Crystal record: NiP2SnSe6 (C2)

The starting structure is that of MnPS3 (C2/m), with S replaced by Se and Mn replaced by equal parts of Ni and Sn in one ordered arrangement.

rev-vdW-DF2: plane-wave DFT (VASP), gave the structure

Computing times, on virtual CPUs of a shared server
Method | k-points | One run
rev-vdW-DF2 (VASP) | 4×4×4 | 3.1 min on 4 CPUs
HSE03 (VASP) | 3×3×2 | 5.4 min on 8 CPUs
One run is the wall time to compute the 10-atom cell from scratch, at fixed geometry with those k-points, plus any analysis of its bands, orbitals and charges, which differs between methods.

The formation energy's elemental references include orthorhombic P. The spins were started parallel, and another order may lie lower.

The crystal is monoclinic (C2). Its primitive cell in POSCAR format:
NiP2SnSe6
1.0
3.2437 -5.6272 0.0154
3.2437 5.6272 0.0154
-2.099 0 6.6051
P Ni Se Sn
2 1 6 1
Direct
0.0538 0.0553 0.1695
0.9447 0.9462 0.8305
0.6669 0.3331 0
0.4407 0.138 0.2553
0.862 0.5593 0.7447
0.2765 0.219 0.7415
0.781 0.7235 0.2585
0.6144 0.9732 0.7383
0.0268 0.3856 0.2617
0.3333 0.6667 0

Ni has 6 Se at 2.54 to 2.57 Å; Sn has 6 Se at 2.98 to 3.00 Å.

Property | rev-vdW-DF2
Formation energy (eV/atom) | −0.144
Spin moment per atom (μB) | 0.17
Volume per atom (Å³) | 24.15

It has no band gap in rev-vdW-DF2. Local-orbital PBEsol in the program CP2K disagrees on the spin moment per atom, giving 0.00 μB.